Relaxed structures: SnHfGe2

Films of SnHfGe2 with (11-20) faces were cut to different thicknesses. Each has the bulk's composition, and bare surfaces. Indices refer to the conventional cell of the ordered crystal (R3m). On the cubic axes of the simpler crystal in which Hf and Sn aren't told apart, (11-20) is of the type {110}. The in-plane lattice was held at the bulk's, and all atoms relaxed.

The (11-20) surface of SnHfGe2 (R3m), 4.3 Å film, relaxed in PBE (doubtful: the cells may differ in a second way, such as a distortion that only some of them made, so their differences needn't come from the stated change):
8
Lattice="7.64 0.0006 0 -2.4719 7.1086 0 0 0 15.1728" pbc="T T F"
Hf 3.898 0.848 6.324
Ge 2.819 3.339 6.279
Ge 1.043 5.266 6.781
Sn 3.868 6.543 7.132
Sn 5.104 2.989 8.041
Ge 2.279 1.711 8.391
Hf 2.662 4.402 8.849
Ge 1.584 6.893 8.893

The (11-20) surface of SnHfGe2 (R3m), 8.7 Å film, relaxed in PBE (doubtful: the cells may differ in a second way, such as a distortion that only some of them made, so their differences needn't come from the stated change):
16
Lattice="7.64 0.0006 0 -2.4719 7.1086 0 0 0 19.5185" pbc="T T F"
Sn 4.804 4.376 7.442
Ge -0.18 2.626 7.603
Ge 2.876 0.864 7.748
Ge 0.124 5.428 7.788
Ge 2.627 6.126 8.182
Hf 5.266 1.641 9.022
Hf 2.106 3.38 8.979
Sn 0.463 0.442 9.378
Sn -0.773 3.996 10.141
Hf 4.03 5.196 10.497
Hf 0.87 6.934 10.539
Ge 3.863 2.572 11.337
Ge 1.36 1.873 11.73
Ge 1.64 4.418 11.77
Ge -1.416 6.18 11.915
Sn 6.04 0.821 12.077

The (11-20) surface of SnHfGe2 (R3m), 13.0 Å film, relaxed in PBE (doubtful: the cells may differ in a second way, such as a distortion that only some of them made, so their differences needn't come from the stated change):
24
Lattice="7.64 0.0006 0 -2.4719 7.1086 0 0 0 23.8641" pbc="T T F"
Ge 2.48 3.061 7.76
Ge 3.861 6.507 8.202
Ge 0.897 5.126 8.284
Hf 4.007 0.877 8.581
Sn 5.843 3.349 8.557
Sn 1.072 0.784 9.118
Hf 3.105 4.365 10.144
Ge 0.319 3.404 10.39
Ge 5.694 5.128 10.805
Sn 6.014 0.199 10.872
Ge 3.588 1.813 11.057
Hf 0.476 6.266 11.127
Hf 1.712 2.712 12.737
Ge 2.352 5.367 12.807
Sn 4.778 3.753 12.992
Ge 6.93 1.574 13.059
Ge -0.917 6.959 13.474
Hf 4.341 0.811 13.72
Sn -0.164 4.338 14.746
Hf 2.771 4.431 15.283
Sn 4.607 6.903 15.307
Ge 2.133 1.572 15.58
Ge 5.097 2.952 15.662
Ge 1.244 6.615 16.105

The (11-20) surface of SnHfGe2 (R3m), 17.4 Å film, relaxed in PBE (doubtful: the cells may differ in a second way, such as a distortion that only some of them made, so their differences needn't come from the stated change):
32
Lattice="7.64 0.0006 0 -2.4719 7.1086 0 0 0 28.2098" pbc="T T F"
Ge 3.627 4.153 8.172
Ge 2.229 6.245 8.674
Sn 1.65 0.999 8.894
Sn -1.408 5.002 8.901
Hf 4.383 1.874 9.462
Ge 1.097 3.842 9.577
Ge 5.895 0.158 10.753
Hf 3.672 4.491 11.064
Ge -1.871 6.592 11.219
Hf 0.904 6.148 11.353
Sn 6.398 3.033 11.614
Ge 3.138 1.794 11.845
Ge 1.405 3.615 12.527
Ge 5.215 5.196 13.426
Hf 1.144 0.891 13.587
Sn 2.631 6.395 13.764
Sn 3.867 2.84 14.446
Hf -0.092 4.446 14.623
Ge 6.451 1.642 14.784
Ge 2.641 0.061 15.683
Ge 1.902 5.349 16.365
Sn 5.162 6.587 16.596
Hf 2.14 2.593 16.857
Ge -0.635 3.038 16.991
Hf 4.908 0.937 17.146
Ge 4.659 3.712 17.457
Ge 2.333 0.287 18.633
Hf 3.147 5.429 18.747
Sn -0.172 1.448 19.309
Sn 0.414 4.553 19.316
Ge 3.465 2.691 19.535
Ge 4.863 0.599 20.037
